Crystal record: MnTaSe3 (P21/m)

This crystal was modelled from MnVSe3 (P21/m) by replacing V by Ta.

Structure relaxed by rVV10 in our DFT code. Also run on that structure: the hybrid HSE06 (our DFT code). Relaxed separately: r2SCAN+rVV10 (our DFT code).

Computing times, on virtual CPUs of a shared AMD EPYC server
Method | k-points | One run
rVV10 (our DFT code) | 5×9×4 | 2.1 min on 2 CPUs
r2SCAN+rVV10 (our DFT code) | 5×9×4 | 93 s on 2 CPUs
HSE06 (our DFT code) | 5×9×4 | 2.2 min on 16 CPUs
HISS (our DFT code) | 3×5×2 | 3.2 min on 2 CPUs
HSE06 (VASP) | 3×5×2 | not given
PBEsol+DMFT (w2dynamics) | 10×6×4 | not given
One run is the wall time to compute the 10-atom cell from scratch, at fixed geometry with those k-points, plus any analysis of its bands, orbitals and charges, which differs between methods. DMFT's k-points and times are for primitive cells, which can have fewer atoms, and one run covers its bands and all the iterations of its loop.

The formation energy's elemental references include antiferromagnetic fcc Mn. HSE06 tends to make a metal's bands too wide and its moments too large, so a GGA is often nearer to measurement. The density of states is a broadened average over interpolated bands, and can be 20% or more from the value at the Fermi level itself. Bulk MnTaSe3 was computed with one antiparallel order, which can lower its symmetry. At its relaxed geometry under rVV10, the parallel order ends about 230 meV per magnetic atom higher, and no other order was tried. The geometry comes from the rVV10 functional, which tends to make lattice constants too large, by up to about 3%. A review of the runs doubts the density of states, formation energy and volume per atom from r2SCAN+rVV10 (our DFT code), as this method may have relaxed the cell to another structure than the given one.

The crystal is monoclinic (P21/m). Its primitive cell in fractional coordinates:
a, b, c = 7.013, 3.457, 9.364 Å; α, β, γ = 90°, 110.35°, 90°
Ta 0.373 0.75 0.8636
Ta 0.6269 0.25 0.1364
Mn 0.1721 0.75 0.5183
Mn 0.8279 0.25 0.4817
Se 0.561 0.75 0.3377
Se 0.439 0.25 0.6624
Se 0.7672 0.75 0.9897
Se 0.2328 0.25 0.0103
Se 0.9552 0.75 0.6803
Se 0.0448 0.25 0.3197

Method | Formation energy (eV/atom) | Volume per atom (Å³) | Density of states at E_F (states/eV per atom)
rVV10 | −0.560 | 21.29 | 0.55
HSE06 | n/a | n/a | 0.47
r2SCAN+rVV10 | −0.856 | 20.73 | 0.49

It has no band gap in rVV10, and the states at the Fermi level are mainly Ta d and Mn d. It has none in HSE06 either. Dynamical mean-field theory (PBEsol+DMFT in w2dynamics; U = 6 eV and J = 0.76 eV on Mn d; a static U of 3 eV on Se p) describes the paramagnet at 600 K. Such results depend on U and J, and some true Mott insulators stay metals. The paramagnet is a bad metal, in which d electrons of Mn scatter too strongly to form quasiparticles, so it has no mass enhancement. It has unscreened d moments of up to 3.8 μB.